Orthorhombic MnFePd3Ni3 from first principles

The starting structure is that of Ni3Fe (Pm-3m), with 1/2 of the Fe replaced by Mn and 1/2 of the Ni replaced by Pd in one ordered arrangement.

VASP relaxed the cell in PBEsol, with PBE PAW potentials (Mn_pv, Fe, Ni, Pd), a 500 eV cutoff, Gaussian smearing of 0.1 eV. A copy was also relaxed with the machine-learned potential PET-OMat-S.

Computing times, on virtual CPUs of a shared server
Method | k-points | One run
PBEsol (VASP) | 10×10×5 | 3.2 min on 8 CPUs
PET-OMat-S | n/a | under 1 s on 1 CPU
One run is the wall time to compute the 8-atom cell from scratch, at fixed geometry with those k-points, plus any analysis of its bands, orbitals and charges, which differs between methods.

The density of states is a broadened average over interpolated bands, and can be 20% or more from the value at the Fermi level itself. The formation energy's elemental references include antiferromagnetic fcc Mn. Bulk MnFePd3Ni3 was computed with parallel spins. At its relaxed geometry under PBEsol, one antiparallel start ends about 40 meV per magnetic atom higher, and no other order was tried. The k-mesh alone can make changes of about 3% in the density of states, so its trend here is hardly resolved.

Orthorhombic, Pmm2 (No. 25), with a = 3.697 Å, b = 3.725 Å, c = 7.279 Å
Mn 1a (0, 0, 0.993)
Fe 1a (0, 0, 0.508)
Ni 1d (1/2, 1/2, 0.994), 1d (1/2, 1/2, 0.507), 1c (1/2, 0, 0.743)
Pd 1b (0, 1/2, 0.254), 1c (1/2, 0, 0.254), 1b (0, 1/2, 0.747)

Property | Method and value
Formation energy (eV/atom) | PBEsol gives −0.075, PET-OMat-S gives −0.107
Spin moment per atom (μB) | PBEsol gives 1.20
Volume per atom (Å³) | PBEsol gives 12.53, PET-OMat-S gives 13.08
Bulk modulus (GPa) | PET-OMat-S gives 151
Density of states at E_F (states/eV per atom) | PBEsol gives 0.72

It has no band gap in PBEsol, and the states at the Fermi level are mainly Ni d and Pd d.

At 0 K, PET-OMat-S finds no imaginary vibration in a supercell of 32 atoms.